Relaxed structures: KBC4N4

One point defect at a time was put into KBC4N4: C vacancy; K vacancy; C interstitial. The perfect cell has 40 atoms. Its lattice was held, and the atoms relaxed.

KBC4N4 (I41/a), relaxed in r2SCAN:
{"group": "I4_1/a", "origin": 2, "cell": {"a": 6.993, "c": 14.189}, "sites": [["B", "4a", 0, 0.25, 0.125], ["C", "16f", 0.1075, 0.4026, 0.1883], ["K", "4b", 0, 0.25, 0.625], ["N", "16f", 0.1873, 0.0155, 0.7674]]}

KBC4N4 (I41/a), relaxed in PBEsol:
{"group": "I4_1/a", "origin": 2, "cell": {"a": 7.039, "c": 14.161}, "sites": [["B", "4b", 0, 0.25, 0.625], ["C", "16f", 0.1025, 0.4032, 0.6887], ["K", "4a", 0, 0.25, 0.125], ["N", "16f", 0.1781, 0.017, 0.2654]]}

A neutral C vacancy in KBC4N4 (I41/a), 40-atom cell, spin-polarized, relaxed in r2SCAN:
39
Lattice="-3.4965 3.4965 -7.0947 3.4965 -3.4965 -7.0947 -6.993 -6.993 0" pbc="T T T"
C -4.535 -4.297 -13.357
C -2.398 -2.79 -13.32
N -5.323 -4.897 -12.767
N -1.61 -2.245 -12.678
K -6.856 -3.604 -10.734
B -3.484 -0.009 -10.653
B -3.469 -7.098 -10.497
C -4.232 -5.973 -9.67
C -2.748 -1.065 -9.73
N -4.786 -5.153 -9.074
N -2.208 -1.848 -9.078
N -5.746 -1.877 -8.724
N -1.295 -5.101 -8.59
N -8.257 -4.998 -8.551
N 1.272 -1.85 -8.581
C -6.253 -1.073 -8.07
C -0.736 -5.915 -7.995
C -7.729 -5.832 -7.953
C 0.722 -1.031 -7.984
B -7.007 -6.946 -7.083
K -3.49 -3.518 -7.056
C -5.922 -6.258 -6.156
C -1.09 -0.718 -6.205
N -1.865 -1.308 -5.587
N -5.11 -5.772 -5.495
N -1.811 -4.854 -5.09
N 1.908 -2.224 -5.061
N -8.822 -4.845 -4.999
N -5.092 -2.332 -4.958
C -1.039 -4.271 -4.46
C 1.098 -2.768 -4.446
C -8.032 -4.327 -4.334
C -5.878 -2.876 -4.31
K -3.484 -0.009 -3.543
C -0.737 -2.426 -2.674
N -6.306 -4.607 -2.456
N -1.277 -1.626 -2.041
K -6.972 -6.935 -0.043
B -3.474 -3.511 -0.042

A neutral C vacancy in KBC4N4 (I41/a), 40-atom cell, spin-polarized, relaxed in PBEsol:
39
Lattice="-3.5197 3.5197 -7.0807 3.5197 -3.5197 -7.0807 -7.0394 -7.0394 0" pbc="T T T"
C -4.589 -4.289 -13.376
C -2.424 -2.878 -13.262
N -5.394 -4.881 -12.785
N -1.637 -2.411 -12.549
K -6.855 -3.655 -10.718
B -3.494 -0.008 -10.635
B -3.54 -7.175 -10.456
C -2.802 -1.059 -9.68
C -4.245 -6.011 -9.64
N -4.751 -5.161 -9.029
N -2.299 -1.837 -8.982
N -5.864 -1.867 -8.776
N -1.225 -5.067 -8.578
N 1.211 -1.829 -8.609
N -8.243 -4.976 -8.527
C -6.336 -1.054 -8.095
C -0.693 -5.906 -7.978
C 0.679 -1.008 -7.983
C -7.745 -5.829 -7.918
B -7.064 -6.973 -7.061
K -3.467 -3.542 -7.02
C -1.114 -0.682 -6.195
C -5.964 -6.35 -6.113
N -1.897 -1.265 -5.565
N -5.134 -5.929 -5.419
N -1.819 -4.855 -5.087
N 1.952 -2.357 -5.114
N -8.924 -4.81 -5.034
N -5.083 -2.525 -4.916
C 1.129 -2.853 -4.463
C -1.039 -4.281 -4.446
C -8.134 -4.323 -4.333
C -5.914 -3.008 -4.262
K -3.462 -0.002 -3.528
C -0.688 -2.411 -2.692
N -6.493 -4.688 -2.405
N -1.196 -1.584 -2.056
K -6.971 -6.852 -0.167
B -3.5 -3.518 -0.059

A neutral K vacancy in KBC4N4 (I41/a), 40-atom cell, spin-polarized, relaxed in r2SCAN:
{"group": "C2", "cell": {"a": 9.89, "b": 14.189, "c": 9.89, "beta": 90.0}, "sites": [["B", "2a", 0, 0.0012, 0], ["B", "2b", 0, 0.4981, 0.5], ["B", "4c", 0.248, 0.7507, 0.2499], ["C", "4c", 0.0191, 0.5603, 0.6312], ["C", "4c", 0.0195, 0.0681, 0.1268], ["C", "4c", 0.1156, 0.813, 0.2606], ["C", "4c", 0.1216, 0.3135, 0.7712], ["C", "4c", 0.127, 0.4312, 0.4818], ["C", "4c", 0.1305, 0.9385, 0.9792], ["C", "4c", 0.2293, 0.6853, 0.1212], ["C", "4c", 0.2379, 0.1905, 0.6164], ["K", "2a", 0, 0.4994, 0], ["K", "4c", 0.2454, 0.7488, 0.7504], ["N", "4c", 0.014, 0.8531, 0.2657], ["N", "4c", 0.0255, 0.3583, 0.7883], ["N", "4c", 0.0333, 0.603, 0.7296], ["N", "4c", 0.0348, 0.1201, 0.2153], ["N", "4c", 0.212, 0.6407, 0.025], ["N", "4c", 0.2172, 0.3805, 0.4664], ["N", "4c", 0.2278, 0.8945, 0.9647], ["N", "4c", 0.2322, 0.1504, 0.5146]]}

A neutral K vacancy in KBC4N4 (I41/a), 40-atom cell, spin-polarized, relaxed in PBEsol:
{"group": "C2", "cell": {"a": 9.955, "b": 14.161, "c": 9.955, "beta": 90.0}, "sites": [["B", "2a", 0, 0.0012, 0], ["B", "2b", 0, 0.4982, 0.5], ["B", "4c", 0.2466, 0.7506, 0.2494], ["C", "4c", 0.021, 0.5603, 0.6298], ["C", "4c", 0.0225, 0.0686, 0.1246], ["C", "4c", 0.1146, 0.8124, 0.2576], ["C", "4c", 0.1251, 0.4311, 0.4793], ["C", "4c", 0.1252, 0.3141, 0.7735], ["C", "4c", 0.1285, 0.9382, 0.9764], ["C", "4c", 0.2282, 0.683, 0.1243], ["C", "4c", 0.2395, 0.193, 0.6159], ["K", "2a", 0, 0.4989, 0], ["K", "4c", 0.2436, 0.7485, 0.7489], ["N", "4c", 0.0125, 0.8522, 0.2617], ["N", "4c", 0.0306, 0.3603, 0.7923], ["N", "4c", 0.0363, 0.6033, 0.728], ["N", "4c", 0.0404, 0.122, 0.2114], ["N", "4c", 0.2102, 0.6362, 0.0301], ["N", "4c", 0.2145, 0.3797, 0.4615], ["N", "4c", 0.2248, 0.893, 0.9604], ["N", "4c", 0.2342, 0.1541, 0.513]]}

A neutral C interstitial in KBC4N4 (I41/a), 40-atom cell, relaxed in r2SCAN:
41
Lattice="-3.4965 3.4965 -7.0947 3.4965 -3.4965 -7.0947 -6.993 -6.993 0" pbc="T T T"
B -3.496 -3.496 -13.856
N -7.794 -5.628 -11.901
N 0.801 -1.365 -11.901
C -5.302 -7.847 -11.375
C -1.691 0.854 -11.375
B -4.042 -7.096 -10.777
B -2.951 0.103 -10.777
K 0.207 -3.616 -10.155
K -7.2 -3.377 -10.155
C -4.548 -5.908 -9.86
C -2.445 -1.085 -9.86
N -1.715 -5.566 -9.488
N -5.278 -1.427 -9.488
N -4.965 -5.077 -9.176
N -2.028 -1.916 -9.176
N -8.302 -5.072 -8.224
N 1.309 -1.921 -8.224
C -7.729 -5.901 -7.664
C 0.736 -1.092 -7.664
K -3.496 -3.496 -7.14
B 0 0 -6.79
C -1.287 -6.843 -5.958
N -0.769 -4.08 -5.976
N -6.223 -2.913 -5.976
C -5.706 -0.15 -5.958
C -5.892 -6.269 -5.916
C -1.101 -0.724 -5.916
N -2.249 -6.861 -5.322
N -5.066 -5.716 -5.333
N -1.927 -1.277 -5.333
N -4.744 -0.132 -5.322
C -0.257 -3.865 -4.964
C -6.736 -3.128 -4.964
C -6.682 -4.635 -2.841
C -0.311 -2.358 -2.841
N -6.077 -5.415 -2.246
N -0.916 -1.578 -2.246
C -2.531 -4.218 -1.853
C -4.462 -2.775 -1.853
C -3.496 -3.496 -1.146
K 0 0 -0.111

A neutral C interstitial in KBC4N4 (I41/a), 40-atom cell, relaxed in PBEsol:
41
Lattice="-3.5197 3.5197 -7.0807 3.5197 -3.5197 -7.0807 -7.0394 -7.0394 0" pbc="T T T"
B -3.52 -3.52 -13.8
C -5.193 -7.851 -11.399
C -1.847 0.811 -11.399
B -3.948 -7.127 -10.747
B -3.091 0.088 -10.747
K 0.215 -3.597 -10.175
K -7.255 -3.442 -10.175
C -4.49 -5.944 -9.85
C -2.55 -1.096 -9.85
N -1.694 -5.565 -9.44
N -5.345 -1.474 -9.44
N -4.96 -5.112 -9.19
N -2.079 -1.927 -9.19
N -8.345 -5.107 -8.247
N 1.306 -1.933 -8.247
C -7.765 -5.941 -7.688
C 0.726 -1.098 -7.688
K -3.52 -3.52 -7.242
B 0 0 -6.82
C -1.294 -6.937 -5.923
C -5.937 -6.345 -5.933
N -1.05 -4.129 -5.859
N -5.989 -2.91 -5.859
C -1.103 -0.694 -5.933
C -5.745 -0.103 -5.923
N -2.267 -7.05 -5.299
N -5.105 -5.835 -5.306
N -1.935 -1.205 -5.306
N -4.773 0.011 -5.299
N -4.469 -9.258 -4.868
C -0.454 -3.903 -4.889
C -6.586 -3.136 -4.889
N -2.571 2.219 -4.868
C -6.659 -4.653 -2.8
C -0.381 -2.386 -2.8
N -6.07 -5.445 -2.191
N -0.97 -1.594 -2.191
C -2.564 -4.261 -1.824
C -4.476 -2.778 -1.824
C -3.52 -3.52 -1.123
K 0 0 -0.129
